Relaxed structures: TaNbC2

One point defect at a time was put into TaNbC2: C vacancy (site 2 of 5); C vacancy (site 5 of 5). The perfect cell has 32 atoms. Its lattice was held, and the atoms relaxed.

A neutral C vacancy (site 2 of 5) in TaNbC2 (P-1), 32-atom cell, relaxed in r2SCAN:
31
Lattice="-0.4822 3.1625 5.4543 0.4822 3.1625 -5.4543 -10.3686 -1.5813 -0.0002" pbc="T T T"
Ta -0.916 3.162 -3.806
C -7.475 1.582 -3.406
Nb -3.659 1.546 -3.087
C 0.23 1.583 -2.73
C 0.234 4.741 -2.727
Nb -6.227 3.167 -2.386
Ta -8.937 1.581 -1.711
C -5.05 1.585 -1.334
C -5.046 4.742 -1.33
Nb -1.164 1.554 -1.004
Nb -1.169 4.776 -1.004
C -7.71 0.002 -0.686
C -7.719 3.161 -0.688
Ta -3.828 -0.002 -0.339
Ta -3.899 3.163 -0.288
C -0.038 -0.001 -0.008
C -0.011 3.163 -0.008
Ta -6.5 1.569 0.333
Ta -6.511 4.761 0.337
C -2.651 1.579 0.686
C -2.65 4.746 0.686
Nb -9.199 0.015 1.037
Nb -9.185 3.139 1.033
C -5.305 -0.001 1.339
C -5.276 3.163 1.343
Ta -1.474 3.163 1.706
C -7.964 1.58 2.048
Nb -4.148 1.612 2.368
Nb -6.705 3.166 3.079
C -2.895 3.163 3.409
Ta -9.421 1.578 3.73

A neutral C vacancy (site 2 of 5) in TaNbC2 (P-1), 32-atom cell, relaxed in PBEsol:
31
Lattice="-0.4794 3.1439 5.4207 0.4794 3.1439 -5.4207 -10.3053 -1.5719 0.0002" pbc="T T T"
Ta -0.912 3.143 -3.78
C -7.43 1.573 -3.384
Nb -3.636 1.535 -3.07
C 0.228 1.574 -2.713
C 0.231 4.713 -2.71
Nb -6.191 3.147 -2.371
Ta -8.886 1.572 -1.699
C -5.019 1.576 -1.333
C -5.015 4.714 -1.329
Nb -1.159 1.541 -0.996
Nb -1.163 4.75 -0.996
C -7.663 0.002 -0.681
C -7.671 3.142 -0.683
Ta -3.807 -0.001 -0.337
Ta -3.873 3.145 -0.289
C -0.036 -0.001 -0.007
C -0.012 3.145 -0.007
Ta -6.461 1.561 0.332
Ta -6.47 4.73 0.335
C -2.635 1.57 0.681
C -2.635 4.718 0.681
Nb -9.137 0.012 1.028
Nb -9.125 3.126 1.025
C -5.268 -0.001 1.338
C -5.244 3.144 1.34
Ta -1.461 3.144 1.695
C -7.915 1.571 2.036
Nb -4.12 1.606 2.351
Nb -6.671 3.148 3.06
C -2.877 3.144 3.388
Ta -9.363 1.569 3.71

A neutral C vacancy (site 5 of 5) in TaNbC2 (P-1), 32-atom cell, relaxed in r2SCAN:
{"group": "P-1", "cell": {"a": 6.323, "b": 6.323, "c": 10.489, "alpha": 90.0, "beta": 98.67, "gamma": 119.98}, "sites": [["C", "1c", 0, 0.5, 0], ["C", "1d", 0.5, 0, 0], ["C", "1e", 0.5, 0.5, 0], ["C", "2i", 0.0027, 0.2473, 0.501], ["C", "2i", 0.2488, 0.3751, 0.2488], ["C", "2i", 0.2488, 0.8752, 0.249], ["C", "2i", 0.2501, 0.1242, 0.7508], ["C", "2i", 0.2516, 0.625, 0.7537], ["C", "2i", 0.4971, 0.2522, 0.4997], ["Nb", "2i", 0.1275, 0.3188, 0.872], ["Nb", "2i", 0.1288, 0.5656, 0.3747], ["Nb", "2i", 0.3774, 0.941, 0.6267], ["Nb", "2i", 0.3823, 0.191, 0.1284], ["Ta", "2i", 0.1244, 0.0624, 0.372], ["Ta", "2i", 0.1292, 0.806, 0.8707], ["Ta", "2i", 0.3733, 0.6874, 0.1228], ["Ta", "2i", 0.3771, 0.4361, 0.6283]]}

A neutral C vacancy (site 5 of 5) in TaNbC2 (P-1), 32-atom cell, relaxed in PBEsol:
{"group": "P-1", "cell": {"a": 6.285, "b": 6.285, "c": 10.424, "alpha": 98.68, "beta": 90.0, "gamma": 119.97}, "sites": [["C", "1c", 0, 0.5, 0], ["C", "1d", 0.5, 0, 0], ["C", "1e", 0.5, 0.5, 0], ["C", "2i", 0.1244, 0.25, 0.751], ["C", "2i", 0.1249, 0.7511, 0.7512], ["C", "2i", 0.2477, 0.0021, 0.5007], ["C", "2i", 0.2517, 0.4977, 0.4998], ["C", "2i", 0.3749, 0.2488, 0.2487], ["C", "2i", 0.3749, 0.7487, 0.2466], ["Nb", "2i", 0.0595, 0.6231, 0.3735], ["Nb", "2i", 0.1913, 0.3831, 0.1284], ["Nb", "2i", 0.3193, 0.1276, 0.8718], ["Nb", "2i", 0.435, 0.8719, 0.6253], ["Ta", "2i", 0.0622, 0.1243, 0.3719], ["Ta", "2i", 0.1937, 0.8711, 0.1291], ["Ta", "2i", 0.3126, 0.6263, 0.877], ["Ta", "2i", 0.4363, 0.3768, 0.628]]}
